Relaxed structures: Fe2Pt3Pd3

The amount of Cu in Fe2Pt3Pd3 was varied, by putting it in place of one Fe atom (next to 8 Pd and 4 Pt) in cells of 32 and 16 atoms. In each cell the atoms and the lattice relaxed.

Fe2Pt3Pd3 (P4mm), spin-polarized, relaxed in PBE (VASP):
{"group": "P4mm", "cell": {"a": 3.897, "c": 7.797}, "sites": [["Fe", "1a", 0, 0, 0.0004], ["Fe", "1a", 0, 0, 0.4988], ["Pd", "1b", 0.5, 0.5, 0.5013], ["Pd", "2c", 0, 0.5, 0.7499], ["Pt", "1b", 0.5, 0.5, 0.9989], ["Pt", "2c", 0, 0.5, 0.2505]]}

Fe2Pt3Pd3 (P4mm), spin-polarized, relaxed in r2SCAN (VASP):
{"group": "P4mm", "cell": {"a": 3.872, "c": 7.774}, "sites": [["Fe", "1a", 0, 0, 0.0005], ["Fe", "1a", 0, 0, 0.4986], ["Pd", "1b", 0.5, 0.5, 0.5017], ["Pd", "2c", 0, 0.5, 0.7494], ["Pt", "1b", 0.5, 0.5, 0.9986], ["Pt", "2c", 0, 0.5, 0.2509]]}

Cu substituting for Fe (next to 8 Pd and 4 Pt) in Fe2Pt3Pd3 (P4mm), 12.5% Cu, spin-polarized, relaxed in PBE (VASP):
{"group": "I4mm", "cell": {"a": 7.796, "c": 15.554}, "sites": [["Cu", "2a", 0, 0, 0.25], ["Fe", "2a", 0, 0, 0.001], ["Fe", "2a", 0, 0, 0.4991], ["Fe", "2a", 0, 0, 0.7498], ["Fe", "4b", 0, 0.5, 0.0005], ["Fe", "4b", 0, 0.5, 0.2493], ["Pd", "8c", 0.249, 0.249, 0.7507], ["Pd", "8d", 0, 0.2493, 0.875], ["Pd", "8d", 0, 0.2522, 0.3756], ["Pt", "8c", 0.2498, 0.2498, 0.4994], ["Pt", "8d", 0, 0.2492, 0.6253], ["Pt", "8d", 0, 0.2518, 0.1242]]}

Cu substituting for Fe (next to 8 Pd and 4 Pt) in Fe2Pt3Pd3 (P4mm), 25% Cu, spin-polarized, relaxed in PBE (VASP):
{"group": "I4mm", "cell": {"a": 5.509, "c": 15.55}, "sites": [["Cu", "2a", 0, 0, 0.2502], ["Fe", "2a", 0, 0, 0.503], ["Fe", "2a", 0, 0, 0.7494], ["Fe", "2a", 0, 0, 0.9977], ["Pd", "4b", 0, 0.5, 0.2506], ["Pd", "8c", 0.2489, 0.2489, 0.8755], ["Pt", "4b", 0, 0.5, 0.4994], ["Pt", "8c", 0.2492, 0.2492, 0.6245]]}

Cu substituting for Fe (next to 8 Pd and 4 Pt) in Fe2Pt3Pd3 (P4mm), 25% Cu, spin-polarized, relaxed in r2SCAN (VASP):
{"group": "I4mm", "cell": {"a": 5.484, "c": 15.435}, "sites": [["Cu", "2a", 0, 0, 0.2502], ["Fe", "2a", 0, 0, 0.5037], ["Fe", "2a", 0, 0, 0.7493], ["Fe", "2a", 0, 0, 0.9974], ["Pd", "4b", 0, 0.5, 0.2507], ["Pd", "8c", 0.2491, 0.2491, 0.8752], ["Pt", "4b", 0, 0.5, 0.4992], ["Pt", "8c", 0.2496, 0.2496, 0.6247]]}
